Relaxed structures: RhCu2In

A uniaxial stress strained RhCu2In along [001]. Positive strain is tensile. The atoms and the rest of the lattice relaxed, so that the only stress is the imposed one.

RhCu2In (P4/mmm), relaxed in TM (VASP):
{"group": "P4/mmm", "cell": {"a": 3.793, "c": 3.895}, "sites": [["Cu", "2e", 0, 0.5, 0.5], ["In", "1c", 0.5, 0.5, 0], ["Rh", "1a", 0, 0, 0]]}

RhCu2In (P4/mmm), relaxed in r2SCAN+D3(BJ)-ATM+SOC (our DFT code):
{"group": "P4/mmm", "cell": {"a": 3.787, "c": 3.922}, "sites": [["Cu", "2e", 0, 0.5, 0.5], ["In", "1c", 0.5, 0.5, 0], ["Rh", "1a", 0, 0, 0]]}

RhCu2In (P4/mmm), -1.2% uniaxial strain along [001], relaxed in r2SCAN (our DFT code):
{"group": "P4/mmm", "cell": {"a": 3.812, "c": 3.889}, "sites": [["Cu", "2e", 0, 0.5, 0.5], ["In", "1c", 0.5, 0.5, 0], ["Rh", "1a", 0, 0, 0]]}

RhCu2In (P4/mmm), -1.2% uniaxial strain along [001], relaxed in PBEsol (our DFT code):
{"group": "P4/mmm", "cell": {"a": 3.799, "c": 3.856}, "sites": [["Cu", "2e", 0, 0.5, 0.5], ["In", "1c", 0.5, 0.5, 0], ["Rh", "1a", 0, 0, 0]]}

RhCu2In (P4/mmm), -1.2% uniaxial strain along [001], relaxed in LDA (VASP):
{"group": "P4/mmm", "cell": {"a": 3.771, "c": 3.811}, "sites": [["Cu", "2e", 0, 0.5, 0.5], ["In", "1c", 0.5, 0.5, 0], ["Rh", "1a", 0, 0, 0]]}

RhCu2In (P4/mmm), -1.2% uniaxial strain along [001], relaxed in TM (VASP):
{"group": "P4/mmm", "cell": {"a": 3.808, "c": 3.848}, "sites": [["Cu", "2e", 0, 0.5, 0.5], ["In", "1c", 0.5, 0.5, 0], ["Rh", "1a", 0, 0, 0]]}

RhCu2In (P4/mmm), -1.2% uniaxial strain along [001], relaxed in r2SCAN+D3(BJ)-ATM+SOC (our DFT code):
{"group": "P4/mmm", "cell": {"a": 3.802, "c": 3.874}, "sites": [["Cu", "2e", 0, 0.5, 0.5], ["In", "1c", 0.5, 0.5, 0], ["Rh", "1a", 0, 0, 0]]}

RhCu2In (P4/mmm), -1.2% uniaxial strain along [001], relaxed in HSE06 (our DFT code):
{"group": "P4/mmm", "cell": {"a": 3.806, "c": 3.96}, "sites": [["Cu", "2e", 0, 0.5, 0.5], ["In", "1c", 0.5, 0.5, 0], ["Rh", "1a", 0, 0, 0]]}

RhCu2In (P4/mmm), +1.2% uniaxial strain along [001], relaxed in r2SCAN (our DFT code):
{"group": "P4/mmm", "cell": {"a": 3.782, "c": 3.983}, "sites": [["Cu", "2e", 0, 0.5, 0.5], ["In", "1c", 0.5, 0.5, 0], ["Rh", "1a", 0, 0, 0]]}

RhCu2In (P4/mmm), +1.2% uniaxial strain along [001], relaxed in PBEsol (our DFT code):
{"group": "P4/mmm", "cell": {"a": 3.769, "c": 3.949}, "sites": [["Cu", "2e", 0, 0.5, 0.5], ["In", "1c", 0.5, 0.5, 0], ["Rh", "1a", 0, 0, 0]]}

RhCu2In (P4/mmm), +1.2% uniaxial strain along [001], relaxed in LDA (VASP):
{"group": "P4/mmm", "cell": {"a": 3.741, "c": 3.903}, "sites": [["Cu", "2e", 0, 0.5, 0.5], ["In", "1c", 0.5, 0.5, 0], ["Rh", "1a", 0, 0, 0]]}

RhCu2In (P4/mmm), +1.2% uniaxial strain along [001], relaxed in TM (VASP):
{"group": "P4/mmm", "cell": {"a": 3.776, "c": 3.942}, "sites": [["Cu", "2e", 0, 0.5, 0.5], ["In", "1c", 0.5, 0.5, 0], ["Rh", "1a", 0, 0, 0]]}

RhCu2In (P4/mmm), +1.2% uniaxial strain along [001], relaxed in r2SCAN+D3(BJ)-ATM+SOC (our DFT code):
{"group": "P4/mmm", "cell": {"a": 3.773, "c": 3.969}, "sites": [["Cu", "2e", 0, 0.5, 0.5], ["In", "1c", 0.5, 0.5, 0], ["Rh", "1a", 0, 0, 0]]}

RhCu2In (P4/mmm), +1.2% uniaxial strain along [001], relaxed in HSE06 (our DFT code):
{"group": "P4/mmm", "cell": {"a": 3.778, "c": 4.056}, "sites": [["Cu", "2e", 0, 0.5, 0.5], ["In", "1c", 0.5, 0.5, 0], ["Rh", "1a", 0, 0, 0]]}

RhCu2In (P4/mmm), +2.4% uniaxial strain along [001], relaxed in r2SCAN (our DFT code):
{"group": "P4/mmm", "cell": {"a": 3.769, "c": 4.03}, "sites": [["Cu", "2e", 0, 0.5, 0.5], ["In", "1c", 0.5, 0.5, 0], ["Rh", "1a", 0, 0, 0]]}

RhCu2In (P4/mmm), +2.4% uniaxial strain along [001], relaxed in PBEsol (our DFT code):
{"group": "P4/mmm", "cell": {"a": 3.756, "c": 3.996}, "sites": [["Cu", "2e", 0, 0.5, 0.5], ["In", "1c", 0.5, 0.5, 0], ["Rh", "1a", 0, 0, 0]]}

RhCu2In (P4/mmm), +2.4% uniaxial strain along [001], relaxed in LDA (VASP):
{"group": "P4/mmm", "cell": {"a": 3.727, "c": 3.95}, "sites": [["Cu", "2e", 0, 0.5, 0.5], ["In", "1c", 0.5, 0.5, 0], ["Rh", "1a", 0, 0, 0]]}

RhCu2In (P4/mmm), +2.4% uniaxial strain along [001], relaxed in TM (VASP):
{"group": "P4/mmm", "cell": {"a": 3.764, "c": 3.988}, "sites": [["Cu", "2e", 0, 0.5, 0.5], ["In", "1c", 0.5, 0.5, 0], ["Rh", "1a", 0, 0, 0]]}

RhCu2In (P4/mmm), +2.4% uniaxial strain along [001], relaxed in r2SCAN+D3(BJ)-ATM+SOC (our DFT code):
{"group": "P4/mmm", "cell": {"a": 3.76, "c": 4.016}, "sites": [["Cu", "2e", 0, 0.5, 0.5], ["In", "1c", 0.5, 0.5, 0], ["Rh", "1a", 0, 0, 0]]}

RhCu2In (P4/mmm), +2.4% uniaxial strain along [001], relaxed in HSE06 (our DFT code):
{"group": "P4/mmm", "cell": {"a": 3.768, "c": 4.104}, "sites": [["Cu", "2e", 0, 0.5, 0.5], ["In", "1c", 0.5, 0.5, 0], ["Rh", "1a", 0, 0, 0]]}

RhCu2In (P4/mmm), +2.4% uniaxial strain along [001], other dimensions held, relaxed in r2SCAN (our DFT code):
{"group": "P4/mmm", "cell": {"a": 3.796, "c": 4.03}, "sites": [["Cu", "2e", 0, 0.5, 0.5], ["In", "1c", 0.5, 0.5, 0], ["Rh", "1a", 0, 0, 0]]}

RhCu2In (P4/mmm), +2.4% uniaxial strain along [001], other dimensions held, relaxed in PBEsol (our DFT code):
{"group": "P4/mmm", "cell": {"a": 3.783, "c": 3.996}, "sites": [["Cu", "2e", 0, 0.5, 0.5], ["In", "1c", 0.5, 0.5, 0], ["Rh", "1a", 0, 0, 0]]}

RhCu2In (P4/mmm), +2.4% uniaxial strain along [001], other dimensions held, relaxed in LDA (VASP):
{"group": "P4/mmm", "cell": {"a": 3.755, "c": 3.95}, "sites": [["Cu", "2e", 0, 0.5, 0.5], ["In", "1c", 0.5, 0.5, 0], ["Rh", "1a", 0, 0, 0]]}

RhCu2In (P4/mmm), +2.4% uniaxial strain along [001], other dimensions held, relaxed in TM (VASP):
{"group": "P4/mmm", "cell": {"a": 3.793, "c": 3.988}, "sites": [["Cu", "2e", 0, 0.5, 0.5], ["In", "1c", 0.5, 0.5, 0], ["Rh", "1a", 0, 0, 0]]}

RhCu2In (P4/mmm), +2.4% uniaxial strain along [001], other dimensions held, relaxed in r2SCAN+D3(BJ)-ATM+SOC (our DFT code):
{"group": "P4/mmm", "cell": {"a": 3.787, "c": 4.016}, "sites": [["Cu", "2e", 0, 0.5, 0.5], ["In", "1c", 0.5, 0.5, 0], ["Rh", "1a", 0, 0, 0]]}

RhCu2In (P4/mmm), +2.4% uniaxial strain along [001], other dimensions held, relaxed in HSE06 (our DFT code):
{"group": "P4/mmm", "cell": {"a": 3.791, "c": 4.104}, "sites": [["Cu", "2e", 0, 0.5, 0.5], ["In", "1c", 0.5, 0.5, 0], ["Rh", "1a", 0, 0, 0]]}
